Relaxed structures: Ga2Al2BAs5

The Al and Ga atoms of Ga2Al2BAs5 were arranged in different patterns on the sites that they share. All patterns used one cell of 20 atoms with 8 of these sites, and the atoms and the lattice relaxed.

Ga2Al2BAs5 (started in Cm), Cm order with 58% unlike pairs, relaxed in HSE06 (VASP):
20
Lattice="-6.4267 1.93 -0.0281 0.0002 7.7207 -0.0001 -1.789 -1.9302 -8.3537" pbc="T T T"
Ga -1.825 1.93 -8.22
Ga -1.825 5.79 -8.22
As -7.687 1.93 -6.868
As -7.687 5.79 -6.868
Al -5.227 1.93 -6.637
Al -5.227 5.791 -6.637
As -4.421 0 -5.398
As -4.42 3.861 -5.398
B -2.349 0 -5.057
B -2.349 3.86 -5.057
As -1.85 1.93 -4.032
As -1.85 5.791 -4.032
Ga -5.894 3.86 -3.422
Ga -5.894 7.72 -3.422
As -5.345 1.93 -2.064
As -5.344 5.79 -2.064
Al -2.935 1.93 -1.818
Al -2.935 5.791 -1.818
As -2.387 3.861 -0.476
As -2.386 7.721 -0.476

Ga2Al2BAs5 (Cm), Cm order with 58% unlike pairs, relaxed in PBEsol (GPAW) (doubtful: it relaxed to a cell whose proportions differ from the given one's by over 8%):
{"group": "Cm", "cell": {"a": 12.885, "b": 3.875, "c": 9.553, "beta": 118.9}, "sites": [["Al", "2a", 0.1924, 0, 0.792], ["Al", "2a", 0.3063, 0.5, 0.2171], ["As", "2a", 0.0039, 0, 0.2442], ["As", "2a", 0.0758, 0.5, 0.6443], ["As", "2a", 0.2063, 0, 0.056], ["As", "2a", 0.3186, 0.5, 0.4834], ["As", "2a", 0.393, 0, 0.8178], ["B", "2a", 0.4008, 0, 0.6046], ["Ga", "2a", 0.1058, 0.5, 0.4071], ["Ga", "2a", 0.4969, 0.5, 0.9833]]}

Ga2Al2BAs5 (started in Cm), Cm order with 58% unlike pairs, relaxed in r2SCAN (VASP):
20
Lattice="-6.437 1.9384 -0.025 0 7.7534 0.0001 -1.7878 -1.9384 -8.3533" pbc="T T T"
Ga -1.822 1.939 -8.224
Ga -1.822 5.816 -8.224
As -7.694 1.939 -6.875
As -7.694 5.815 -6.875
Al -5.233 1.938 -6.634
Al -5.233 5.815 -6.634
As -4.436 0 -5.395
As -4.436 3.876 -5.395
B -2.353 0 -5.062
B -2.353 3.876 -5.062
As -1.848 1.938 -4.023
As -1.848 5.815 -4.023
Ga -5.902 3.877 -3.413
Ga -5.902 7.754 -3.413
As -5.35 1.939 -2.064
As -5.35 5.815 -2.064
Al -2.937 1.938 -1.81
Al -2.937 5.815 -1.809
As -2.388 3.876 -0.473
As -2.388 7.753 -0.473

Ga2Al2BAs5 (P1), P1 order with 63% unlike pairs, relaxed in PBEsol (GPAW) (doubtful: it relaxed to a cell whose proportions differ from the given one's by over 8%):
20
Lattice="-6.4408 1.936 -0.0239 0.0009 7.7468 -0.0006 -1.7873 -1.9363 -8.3755" pbc="T T T"
Ga -1.822 1.933 -8.233
Al -1.826 5.818 -8.241
As -7.697 1.931 -6.869
As -7.705 5.817 -6.878
Al -5.234 1.931 -6.659
Ga -5.236 5.815 -6.64
As -4.422 0.011 -5.392
As -4.418 3.862 -5.413
B -2.352 0.001 -5.067
B -2.35 3.873 -5.068
As -1.852 1.935 -4.054
As -1.847 5.812 -4.054
Ga -5.901 3.873 -3.433
Al -5.902 7.746 -3.422
As -5.368 1.933 -2.06
As -5.358 5.812 -2.063
Ga -2.937 1.934 -1.839
Al -2.938 5.811 -1.833
As -2.393 3.876 -0.481
As -2.387 7.742 -0.476

Ga2Al2BAs5 (P1), P1 order with 63% unlike pairs, relaxed in r2SCAN (VASP):
20
Lattice="-6.4354 1.9368 -0.0222 0.0008 7.7498 -0.0005 -1.7837 -1.9371 -8.3574" pbc="T T T"
Ga -1.816 1.935 -8.224
Al -1.82 5.821 -8.233
As -7.688 1.935 -6.871
As -7.693 5.817 -6.878
Al -5.229 1.933 -6.647
Ga -5.23 5.815 -6.629
As -4.434 0.008 -5.386
As -4.43 3.866 -5.402
B -2.353 0 -5.061
B -2.35 3.876 -5.062
As -1.845 1.936 -4.024
As -1.841 5.815 -4.024
Ga -5.892 3.876 -3.418
Al -5.891 7.749 -3.407
As -5.353 1.938 -2.06
As -5.351 5.812 -2.061
Ga -2.934 1.934 -1.82
Al -2.94 5.811 -1.813
As -2.384 3.874 -0.477
As -2.383 7.746 -0.472

Ga2Al2BAs5 (Cm), Cm order with 53% unlike pairs, relaxed in HSE06 (VASP):
{"group": "Cm", "cell": {"a": 12.881, "b": 3.865, "c": 9.535, "beta": 118.97}, "sites": [["Al", "2a", 0.3071, 0.5, 0.2074], ["Al", "2a", 0.3958, 0, 0.5941], ["As", "2a", 0.1064, 0.5, 0.1813], ["As", "2a", 0.1827, 0, 0.5173], ["As", "2a", 0.2941, 0.5, 0.944], ["As", "2a", 0.4236, 0, 0.3561], ["As", "2a", 0.4957, 0.5, 0.756], ["B", "2a", 0.0986, 0.5, 0.3952], ["Ga", "2a", 0.0026, 0, 0.0163], ["Ga", "2a", 0.1933, 0, 0.7821]]}

Ga2Al2BAs5 (Cm), Cm order with 53% unlike pairs, relaxed in PBEsol (GPAW) (doubtful: it relaxed to a cell whose proportions differ from the given one's by over 8%):
{"group": "Cm", "cell": {"a": 12.903, "b": 3.875, "c": 9.55, "beta": 119.0}, "sites": [["Al", "2a", 0.1044, 0.5, 0.4062], ["Al", "2a", 0.1926, 0, 0.792], ["As", "2a", 0.0046, 0, 0.2439], ["As", "2a", 0.0756, 0.5, 0.6435], ["As", "2a", 0.2064, 0, 0.0561], ["As", "2a", 0.3178, 0.5, 0.4845], ["As", "2a", 0.3929, 0, 0.8174], ["B", "2a", 0.4012, 0, 0.6044], ["Ga", "2a", 0.307, 0.5, 0.2193], ["Ga", "2a", 0.4972, 0.5, 0.9828]]}

Ga2Al2BAs5 (started in Cm), Cm order with 53% unlike pairs, relaxed in r2SCAN (VASP):
20
Lattice="-6.4442 1.938 -0.0222 -0.0001 7.7515 0 -1.7861 -1.9379 -8.3431" pbc="T T T"
Ga -1.827 1.94 -8.208
Ga -1.827 5.816 -8.208
As -7.702 1.94 -6.86
As -7.702 5.816 -6.86
Al -5.238 1.939 -6.629
Al -5.239 5.814 -6.629
As -4.44 0.001 -5.384
As -4.44 3.877 -5.384
B -2.36 0.001 -5.053
B -2.36 3.877 -5.053
As -1.838 1.938 -4.023
As -1.838 5.813 -4.023
Al -5.894 3.876 -3.397
Al -5.894 7.752 -3.397
As -5.36 1.939 -2.051
As -5.36 5.814 -2.051
Ga -2.937 1.934 -1.824
Ga -2.937 5.809 -1.824
As -2.391 3.872 -0.477
As -2.391 7.748 -0.477

Ga2Al2BAs5 (P1), P1 order with 53% unlike pairs, relaxed in HSE06 (VASP):
20
Lattice="-6.4345 1.9319 -0.0255 -0.0002 7.7269 0 -1.7877 -1.9317 -8.3629" pbc="T T T"
Al -1.831 1.931 -8.24
Ga -1.818 5.796 -8.225
As -7.695 1.94 -6.871
As -7.694 5.787 -6.872
Al -5.233 1.93 -6.644
Al -5.231 5.798 -6.643
As -4.426 0.001 -5.4
As -4.423 3.863 -5.404
B -2.351 -0.002 -5.057
B -2.35 3.866 -5.059
As -1.844 1.932 -4.033
As -1.852 5.795 -4.029
Ga -5.893 3.862 -3.424
Ga -5.901 7.728 -3.424
As -5.351 1.931 -2.064
As -5.353 5.797 -2.065
Ga -2.935 1.929 -1.828
Al -2.942 5.796 -1.819
As -2.391 3.866 -0.476
As -2.385 7.724 -0.474

Ga2Al2BAs5 (P1), P1 order with 53% unlike pairs, relaxed in PBEsol (GPAW) (doubtful: it relaxed to a cell whose proportions differ from the given one's by over 8%):
20
Lattice="-6.4441 1.9364 -0.0241 -0.0006 7.7438 0.0001 -1.7884 -1.9359 -8.3752" pbc="T T T"
Al -1.834 1.936 -8.247
Ga -1.82 5.809 -8.229
As -7.704 1.948 -6.869
As -7.703 5.798 -6.871
Al -5.239 1.934 -6.65
Al -5.237 5.812 -6.649
As -4.423 0.002 -5.405
As -4.42 3.872 -5.412
B -2.352 -0.003 -5.061
B -2.351 3.875 -5.064
As -1.848 1.936 -4.053
As -1.859 5.807 -4.046
Ga -5.904 3.872 -3.432
Ga -5.914 7.745 -3.431
As -5.363 1.935 -2.063
As -5.362 5.81 -2.062
Ga -2.937 1.933 -1.84
Al -2.943 5.808 -1.829
As -2.398 3.875 -0.477
As -2.393 7.739 -0.476

Ga2Al2BAs5 (P1), P1 order with 53% unlike pairs, relaxed in r2SCAN (VASP):
20
Lattice="-6.4384 1.9371 -0.0221 -0.0005 7.7466 0.0001 -1.7843 -1.9367 -8.3568" pbc="T T T"
Al -1.829 1.936 -8.239
Ga -1.813 5.813 -8.222
As -7.694 1.947 -6.87
As -7.693 5.803 -6.873
Al -5.233 1.933 -6.637
Al -5.231 5.815 -6.636
As -4.434 0.002 -5.393
As -4.431 3.873 -5.4
B -2.351 -0.003 -5.055
B -2.351 3.877 -5.058
As -1.84 1.936 -4.022
As -1.848 5.81 -4.017
Ga -5.894 3.873 -3.415
Ga -5.903 7.75 -3.415
As -5.351 1.936 -2.061
As -5.353 5.813 -2.063
Ga -2.936 1.931 -1.823
Al -2.943 5.81 -1.81
As -2.394 3.872 -0.475
As -2.383 7.744 -0.472
